Orthorhombic NiPt2AgCu4 from first principles

This crystal was derived from Ni3AgCu4 (Pmm2; itself made from Cu by substitution) by replacing 66.7% of the Ni by Pt in an ordered pattern.

How was it computed?
We optimised the atoms and lattice with plane-wave r2SCAN, keeping the symmetry. For comparison we relaxed it with the hybrid HSE06 and PBEsol.

Computing times, on virtual CPUs of a shared AMD EPYC server
Method | k-points | One run
r2SCAN | 15×6×8 | 3.9 min on 1 CPU
PBEsol | 15×6×8 | 2.2 min on 1 CPU
HSE06 | 12×5×7 | 92 s on 8 CPUs
One run is the wall time to compute the 8-atom cell from scratch, at fixed geometry with those k-points, plus any analysis of its bands, orbitals and charges, which differs between methods.

The properties listed below are for a state with no moment on Ni. HSE06 tends to make a metal's bands too wide and its moments too large, so a GGA is often nearer to measurement. The density of states is a broadened average over interpolated bands, and can be 20% or more from the value at the Fermi level itself.

Where are the atoms?
{"space_group": "Pmm2 (No. 25)", "abc_angstrom": [2.692, 7.418, 5.263], "angles": [90, 90, 90], "sites": [["Ni", "1a", 0, 0, 0.9988], ["Pt", "2h", 0.5, 0.2351, 0.2584], ["Cu", "2h", 0.5, 0.2343, 0.7504], ["Cu", "1b", 0, 0.5, 0.4863], ["Cu", "1a", 0, 0, 0.5226], ["Ag", "1b", 0, 0.5, 0.9748]]}

What is known of its stability?
At 0 K, PBEsol finds no imaginary vibration at the zone centre. Its r2SCAN energy of mixing from Ni3AgCu4 and Pt3AgCu4 in the Pmm2 structure is −13 meV/atom.

What does the calculation predict?
Formation energy (eV/atom): r2SCAN gives −0.026, HSE06 gives −0.029, PBEsol gives −0.017
Volume per atom (Å³): r2SCAN gives 13.13, HSE06 gives 13.38, PBEsol gives 12.92
Bulk modulus (GPa): r2SCAN gives 180, PBEsol gives 192
Density of states within 0.4 eV of E_F (states/eV per atom): r2SCAN gives 0.65, HSE06 gives 0.40, PBEsol gives 0.71
Shear modulus (GPa): r2SCAN gives 53, PBEsol gives 59
Debye temperature from elasticity (K): r2SCAN gives 290, PBEsol gives 303

It has no band gap in r2SCAN, and the states at the Fermi level are mainly Ni d and Pt d. It has none in HSE06 either.